Relaxed structures: FeB

In FeB, one Fe atom in 12 was replaced by Mg, Si or Ag. All runs used one cell of 24 atoms, in which the atoms and the lattice relaxed.

FeB (Cmcm), spin-polarized, relaxed in HSE06 (doubtful):
{"group": "Cmcm", "cell": {"a": 3.029, "b": 7.807, "c": 2.963}, "sites": [["B", "4c", 0, 0.4452, 0.25], ["Fe", "4c", 0, 0.1534, 0.25]]}

Mg substituting for Fe in FeB (Cmcm), 1 in 12, spin-polarized, relaxed in PBEsol:
{"group": "Imm2", "cell": {"a": 5.931, "b": 8.566, "c": 7.427}, "sites": [["B", "2a", 0, 0, 0.2029], ["B", "2b", 0, 0.5, 0.6708], ["B", "4c", 0.247, 0, 0.049], ["B", "4d", 0, 0.1624, 0.7037], ["B", "4d", 0, 0.3244, 0.2004], ["B", "8e", 0.244, 0.1733, 0.5595], ["Fe", "2a", 0, 0, 0.4905], ["Fe", "4c", 0.2351, 0.5, 0.2619], ["Fe", "4d", 0, 0.1652, 0.9881], ["Fe", "4d", 0, 0.3279, 0.4802], ["Fe", "8e", 0.2416, 0.3365, 0.7658], ["Mg", "2b", 0, 0.5, 0.9681]]}

Mg substituting for Fe in FeB (Cmcm), 1 in 12, spin-polarized, relaxed in r2SCAN (doubtful):
{"group": "Imm2", "cell": {"a": 5.861, "b": 8.805, "c": 7.657}, "sites": [["B", "2a", 0, 0, 0.5735], ["B", "2b", 0, 0.5, 0.0576], ["B", "4c", 0.2466, 0.5, 0.1936], ["B", "4d", 0, 0.1722, 0.0578], ["B", "4d", 0, 0.33, 0.5531], ["B", "8e", 0.2449, 0.3252, 0.6861], ["Fe", "2b", 0, 0.5, 0.7669], ["Fe", "4c", 0.2483, 0, 0.9827], ["Fe", "4d", 0, 0.1653, 0.7721], ["Fe", "4d", 0, 0.3341, 0.2703], ["Fe", "8e", 0.2466, 0.3359, 0.9794], ["Mg", "2a", 0, 0, 0.281]]}

Mg substituting for Fe in FeB (Cmcm), 1 in 12, spin-polarized, relaxed in HSE06 (doubtful):
{"group": "Imm2", "cell": {"a": 5.938, "b": 9.12, "c": 7.855}, "sites": [["B", "2a", 0, 0, 0.9329], ["B", "2b", 0, 0.5, 0.4229], ["B", "4c", 0.2492, 0, 0.8212], ["B", "4d", 0, 0.1708, 0.4345], ["B", "4d", 0, 0.3303, 0.9305], ["B", "8e", 0.2455, 0.1711, 0.3219], ["Fe", "2a", 0, 0, 0.2264], ["Fe", "4c", 0.2481, 0, 0.5263], ["Fe", "4d", 0, 0.1666, 0.721], ["Fe", "4d", 0, 0.3345, 0.2204], ["Fe", "8e", 0.2441, 0.1691, 0.0263], ["Mg", "2b", 0, 0.5, 0.7168]]}

Si substituting for Fe in FeB (Cmcm), 1 in 12, spin-polarized, relaxed in PBEsol:
{"group": "Imm2", "cell": {"a": 5.921, "b": 8.613, "c": 7.27}, "sites": [["B", "2a", 0, 0, 0.2039], ["B", "2b", 0, 0.5, 0.671], ["B", "4c", 0.2497, 0.5, 0.5449], ["B", "4d", 0, 0.1596, 0.7032], ["B", "4d", 0, 0.3157, 0.2039], ["B", "8e", 0.2497, 0.1731, 0.5572], ["Fe", "2a", 0, 0, 0.4897], ["Fe", "4c", 0.2231, 0.5, 0.2524], ["Fe", "4d", 0, 0.1579, 0.9889], ["Fe", "4d", 0, 0.3236, 0.4799], ["Fe", "8e", 0.2313, 0.3429, 0.7723], ["Si", "2b", 0, 0.5, 0.971]]}

Si substituting for Fe in FeB (Cmcm), 1 in 12, spin-polarized, relaxed in HSE06 (doubtful):
{"group": "Imm2", "cell": {"a": 5.907, "b": 9.043, "c": 7.717}, "sites": [["B", "2a", 0, 0, 0.9397], ["B", "2b", 0, 0.5, 0.4397], ["B", "4c", 0.249, 0.5, 0.3253], ["B", "4d", 0, 0.1635, 0.4319], ["B", "4d", 0, 0.337, 0.9266], ["B", "8e", 0.2498, 0.1628, 0.3125], ["Fe", "2a", 0, 0, 0.2291], ["Fe", "4c", 0.2498, 0.5, 0.0308], ["Fe", "4d", 0, 0.1619, 0.7245], ["Fe", "4d", 0, 0.3343, 0.2243], ["Fe", "8e", 0.2491, 0.1736, 0.025], ["Si", "2b", 0, 0.5, 0.7147]]}

Ag substituting for Fe in FeB (Cmcm), 1 in 12, spin-polarized, relaxed in PBEsol:
{"group": "Imm2", "cell": {"a": 5.986, "b": 8.611, "c": 7.431}, "sites": [["Ag", "2a", 0, 0, 0.2829], ["B", "2a", 0, 0, 0.5762], ["B", "2b", 0, 0.5, 0.0492], ["B", "4c", 0.2474, 0.5, 0.1978], ["B", "4d", 0, 0.1759, 0.0465], ["B", "4d", 0, 0.337, 0.5484], ["B", "8e", 0.2432, 0.3262, 0.6929], ["Fe", "2b", 0, 0.5, 0.7605], ["Fe", "4c", 0.2412, 0, 0.9844], ["Fe", "4d", 0, 0.1703, 0.7658], ["Fe", "4d", 0, 0.3374, 0.2639], ["Fe", "8e", 0.2492, 0.331, 0.9865]]}

Ag substituting for Fe in FeB (Cmcm), 1 in 12, spin-polarized, relaxed in r2SCAN (doubtful):
{"group": "Imm2", "cell": {"a": 5.893, "b": 8.877, "c": 7.667}, "sites": [["Ag", "2b", 0, 0.5, 0.7191], ["B", "2a", 0, 0, 0.9429], ["B", "2b", 0, 0.5, 0.4285], ["B", "4c", 0.2473, 0, 0.8107], ["B", "4d", 0, 0.1699, 0.4441], ["B", "4d", 0, 0.3251, 0.9461], ["B", "8e", 0.244, 0.1775, 0.3113], ["Fe", "2a", 0, 0, 0.2327], ["Fe", "4c", 0.2491, 0, 0.5189], ["Fe", "4d", 0, 0.1627, 0.7282], ["Fe", "4d", 0, 0.3373, 0.2291], ["Fe", "8e", 0.2423, 0.1683, 0.0193]]}

Ag substituting for Fe in FeB (Cmcm), 1 in 12, spin-polarized, relaxed in HSE06 (doubtful):
{"group": "Imm2", "cell": {"a": 5.973, "b": 9.24, "c": 7.915}, "sites": [["Ag", "2b", 0, 0.5, 0.9641], ["B", "2a", 0, 0, 0.1793], ["B", "2b", 0, 0.5, 0.6697], ["B", "4c", 0.249, 0, 0.0708], ["B", "4d", 0, 0.1665, 0.6804], ["B", "4d", 0, 0.3313, 0.1816], ["B", "8e", 0.2462, 0.1743, 0.5756], ["Fe", "2a", 0, 0, 0.4723], ["Fe", "4c", 0.2488, 0, 0.7786], ["Fe", "4d", 0, 0.1655, 0.9696], ["Fe", "4d", 0, 0.3348, 0.4722], ["Fe", "8e", 0.2409, 0.1693, 0.2764]]}
